Relaxed structures: CaLa2S4

In CaLa2S4, one S atom in 16 was replaced by P, Se or I. All runs used one cell of 28 atoms, in which the atoms and the lattice relaxed.

CaLa2S4 (I-42d), relaxed in r2SCAN:
{"group": "I-42d", "cell": {"a": 8.685, "c": 8.75}, "sites": [["Ca", "4a", 0, 0, 0], ["La", "8d", 0.131, 0.25, 0.625], ["S", "16e", 0.0722, 0.181, 0.304]]}

CaLa2S4 (I-42d), relaxed in r2SCAN+D3(BJ):
{"group": "I-42d", "cell": {"a": 8.633, "c": 8.694}, "sites": [["Ca", "4a", 0, 0, 0], ["La", "8d", 0.1303, 0.25, 0.625], ["S", "16e", 0.0728, 0.1802, 0.3028]]}

P substituting for S in CaLa2S4 (I-42d), 1 in 16, spin-polarized, relaxed in r2SCAN:
28
Lattice="0.002 8.7027 0.0231 8.6361 0.0019 0.0452 -0.0454 -0.0231 -8.8066" pbc="T T T"
S 2.741 0.614 -8.309
S 5.878 8.05 -8.252
La 5.411 2.153 -7.679
La 3.209 6.52 -7.609
S 2.733 3.695 -7.055
S 5.872 4.956 -7.028
Ca -0.018 4.314 -6.556
S 0.604 7.108 -6.151
S 7.975 1.557 -6.079
La 2.122 1.128 -5.495
La 6.462 7.561 -5.433
S 4.911 1.547 -4.847
S 3.684 7.087 -4.804
Ca 4.275 4.292 -4.431
S 1.5 3.689 -3.941
S 7.018 4.98 -3.861
La 1.098 6.518 -3.343
La 7.494 2.173 -3.248
S 1.524 0.624 -2.676
S 7.036 8.065 -2.607
Ca 4.269 0.035 -2.153
S 4.952 2.804 -1.7
P 3.511 5.909 -1.667
La 2.16 3.235 -1.091
La 6.476 5.501 -1.037
S 0.741 5.932 -0.501
S 8.003 2.794 -0.423
Ca 0.042 0.008 -0.027

P substituting for S in CaLa2S4 (I-42d), 1 in 16, spin-polarized, relaxed in PBEsol (doubtful):
28
Lattice="-0.0001 8.571 0.0211 8.5037 -0.0002 0.0313 -0.0316 -0.0212 -8.6251" pbc="T T T"
S 2.735 0.627 -8.166
S 5.762 7.915 -8.124
La 5.325 2.128 -7.521
La 3.184 6.425 -7.471
S 2.729 3.624 -6.889
S 5.76 4.908 -6.867
Ca -0.01 4.253 -6.444
S 0.621 7.031 -6.067
S 7.843 1.503 -6.001
La 2.098 1.1 -5.381
La 6.37 7.449 -5.334
S 4.863 1.489 -4.719
S 3.609 6.988 -4.654
Ca 4.216 4.229 -4.313
S 1.459 3.615 -3.888
S 6.953 4.921 -3.833
La 1.062 6.42 -3.275
La 7.391 2.14 -3.199
S 1.476 0.63 -2.592
S 6.966 7.925 -2.534
Ca 4.216 0.033 -2.104
S 4.9 2.788 -1.694
P 3.458 5.814 -1.667
La 2.126 3.18 -1.073
La 6.364 5.417 -1.04
S 0.752 5.792 -0.483
S 7.858 2.78 -0.401
Ca 0.033 0.008 -0.025

Se substituting for S in CaLa2S4 (I-42d), 1 in 16, relaxed in r2SCAN:
28
Lattice="0.0091 8.7024 0.002 8.7156 0.0091 0.0161 -0.0161 -0.002 -8.775" pbc="T T T"
Ca -0.003 8.699 -8.763
S 2.762 0.626 -8.29
S 5.942 8.079 -8.276
La 5.49 2.174 -7.668
La 3.197 6.534 -7.635
S 2.765 3.723 -7.053
S 5.929 4.976 -7.035
Ca 8.705 4.353 -6.547
S 8.077 1.584 -6.085
S 0.614 7.126 -6.108
La 2.168 1.154 -5.48
La 6.526 7.568 -5.471
S 4.976 1.58 -4.852
S 3.72 7.144 -4.87
Ca 4.36 4.348 -4.406
S 1.569 3.722 -3.909
S 7.135 4.983 -3.895
La 7.574 2.182 -3.274
La 1.105 6.534 -3.31
S 1.569 0.627 -2.671
S 7.142 8.083 -2.66
Ca 4.363 0.052 -2.208
Se 3.735 5.917 -1.751
S 4.997 2.767 -1.695
La 2.171 3.191 -1.09
La 6.594 5.489 -1.059
S 8.09 2.781 -0.456
S 0.641 5.934 -0.467

Se substituting for S in CaLa2S4 (I-42d), 1 in 16, relaxed in PBEsol:
28
Lattice="0.0079 8.5649 0.003 8.5769 0.0079 0.0151 -0.0152 -0.003 -8.6176" pbc="T T T"
Ca -0.004 8.558 -8.609
S 2.75 0.634 -8.171
S 5.814 7.929 -8.158
La 5.389 2.14 -7.532
La 3.164 6.429 -7.496
S 2.753 3.642 -6.898
S 5.806 4.918 -6.881
Ca 8.567 4.282 -6.435
S 7.927 1.527 -6.007
S 0.624 7.045 -6.028
La 2.132 1.119 -5.382
La 6.421 7.46 -5.371
S 4.918 1.524 -4.738
S 3.64 7.06 -4.746
Ca 4.291 4.271 -4.329
S 1.515 3.642 -3.867
S 7.048 4.924 -3.856
La 1.075 6.43 -3.253
La 7.464 2.147 -3.217
S 1.514 0.635 -2.592
S 7.054 7.935 -2.58
Ca 4.294 0.052 -2.159
S 4.937 2.761 -1.697
Se 3.658 5.801 -1.746
La 2.132 3.15 -1.068
La 6.489 5.391 -1.041
S 7.94 2.762 -0.418
S 0.656 5.807 -0.428

I substituting for S in CaLa2S4 (I-42d), 1 in 16, relaxed in r2SCAN:
28
Lattice="0.0367 8.695 -0.0005 8.763 0.0366 0.079 -0.0793 0.0007 -8.8883" pbc="T T T"
Ca -0.014 8.673 -8.811
S 2.722 0.614 -8.386
S 5.986 8.065 -8.31
La 5.431 2.164 -7.756
La 3.224 6.551 -7.586
S 2.73 3.721 -7.137
S 5.93 4.967 -7.056
Ca 8.709 4.366 -6.532
S 0.598 7.121 -6.204
S 8.092 1.621 -6.083
La 2.127 1.143 -5.538
La 6.542 7.592 -5.497
S 4.966 1.592 -4.901
S 3.704 7.168 -4.903
Ca 4.387 4.312 -4.578
S 1.598 3.748 -3.906
S 7.128 5.004 -3.892
La 0.909 6.547 -3.403
La 7.635 2.208 -3.252
S 1.534 0.617 -2.692
S 7.139 8.11 -2.658
Ca 4.378 0.254 -2.371
I 3.802 6 -1.803
S 5.02 2.827 -1.665
La 2.123 3.116 -1.056
La 6.799 5.458 -0.947
S 0.735 5.922 -0.471
S 8.113 2.769 -0.387

I substituting for S in CaLa2S4 (I-42d), 1 in 16, relaxed in PBEsol:
28
Lattice="0.0264 8.5674 0.0052 8.6129 0.0263 0.0595 -0.0597 -0.0051 -8.7064" pbc="T T T"
Ca -0.018 8.54 -8.669
S 2.72 0.615 -8.252
S 5.834 7.92 -8.2
La 5.35 2.131 -7.593
La 3.187 6.446 -7.44
S 2.726 3.635 -6.966
S 5.814 4.916 -6.907
Ca 8.575 4.288 -6.426
S 0.602 7.046 -6.105
S 7.933 1.552 -6.015
La 2.102 1.104 -5.427
La 6.426 7.49 -5.393
S 4.914 1.531 -4.772
S 3.62 7.08 -4.767
Ca 4.315 4.227 -4.479
S 1.538 3.662 -3.863
S 7.028 4.942 -3.858
La 0.915 6.45 -3.343
La 7.509 2.167 -3.211
S 1.494 0.617 -2.609
S 7.046 7.957 -2.569
Ca 4.321 0.232 -2.233
I 3.71 5.869 -1.79
S 4.963 2.823 -1.669
La 2.086 3.083 -1.037
La 6.672 5.364 -0.951
S 7.959 2.743 -0.368
S 0.742 5.806 -0.427

I substituting for S in CaLa2S4 (I-42d), 1 in 16, relaxed in r2SCAN+D3(BJ):
28
Lattice="0.0322 8.6479 0.0022 8.7052 0.0321 0.0724 -0.0727 -0.0021 -8.8223" pbc="T T T"
Ca -0.017 8.623 -8.765
S 2.719 0.611 -8.341
S 5.931 8.013 -8.269
La 5.399 2.15 -7.694
La 3.212 6.511 -7.535
S 2.724 3.691 -7.074
S 5.888 4.944 -7.001
Ca 8.657 4.338 -6.495
S 0.596 7.089 -6.168
S 8.033 1.599 -6.058
La 2.117 1.125 -5.498
La 6.496 7.556 -5.458
S 3.672 7.13 -4.855
S 4.942 1.573 -4.85
Ca 4.357 4.283 -4.541
S 1.578 3.718 -3.89
S 7.083 4.978 -3.879
La 0.909 6.51 -3.381
La 7.586 2.193 -3.238
S 1.522 0.613 -2.661
S 7.098 8.056 -2.621
Ca 4.354 0.246 -2.311
I 3.769 5.955 -1.8
S 4.995 2.824 -1.664
La 2.11 3.106 -1.049
La 6.75 5.42 -0.948
S 0.736 5.882 -0.455
S 8.057 2.755 -0.379
